Relaxed structures: Sr2Ti2Sb2OF2

Biaxial strain was applied to Sr2Ti2Sb2OF2 in the (001) plane. Positive strain is tensile. Indices refer to the conventional cell of the ordered crystal (I4/mmm). The atoms and the rest of the lattice relaxed, so that the only stress is the imposed one.

Sr2Ti2Sb2OF2 (I4/mmm), relaxed in PBE (Quantum ESPRESSO):
{"group": "I4/mmm", "cell": {"a": 4.111, "c": 21.294}, "sites": [["F", "4d", 0, 0.5, 0.25], ["O", "2b", 0, 0, 0.5], ["Sb", "4e", 0, 0, 0.0954], ["Sr", "4e", 0, 0, 0.3167], ["Ti", "4c", 0, 0.5, 0]]}

Sr2Ti2Sb2OF2 (I4/mmm), +0.5% biaxial strain in the (001) plane, relaxed in PBE (Quantum ESPRESSO):
{"group": "I4/mmm", "cell": {"a": 4.132, "c": 21.18}, "sites": [["F", "4d", 0, 0.5, 0.25], ["O", "2b", 0, 0, 0.5], ["Sb", "4e", 0, 0, 0.0955], ["Sr", "4e", 0, 0, 0.3166], ["Ti", "4c", 0, 0.5, 0]]}

Sr2Ti2Sb2OF2 (I4/mmm), +1% biaxial strain in the (001) plane, relaxed in PBE (Quantum ESPRESSO):
{"group": "I4/mmm", "cell": {"a": 4.153, "c": 21.063}, "sites": [["F", "4d", 0, 0.5, 0.25], ["O", "2b", 0, 0, 0.5], ["Sb", "4e", 0, 0, 0.0957], ["Sr", "4e", 0, 0, 0.3166], ["Ti", "4c", 0, 0.5, 0]]}

Sr2Ti2Sb2OF2 (I4/mmm), +1.5% biaxial strain in the (001) plane, relaxed in PBE (Quantum ESPRESSO):
{"group": "I4/mmm", "cell": {"a": 4.173, "c": 20.942}, "sites": [["F", "4d", 0, 0.5, 0.25], ["O", "2b", 0, 0, 0.5], ["Sb", "4e", 0, 0, 0.0958], ["Sr", "4e", 0, 0, 0.3165], ["Ti", "4c", 0, 0.5, 0]]}

Sr2Ti2Sb2OF2 (I4/mmm), +1.5% biaxial strain in the (001) plane, other dimensions held, relaxed in PBE (Quantum ESPRESSO):
{"group": "I4/mmm", "cell": {"a": 4.173, "c": 21.298}, "sites": [["F", "4d", 0, 0.5, 0.25], ["O", "2b", 0, 0, 0.5], ["Sb", "4e", 0, 0, 0.0949], ["Sr", "4e", 0, 0, 0.3163], ["Ti", "4c", 0, 0.5, 0]]}
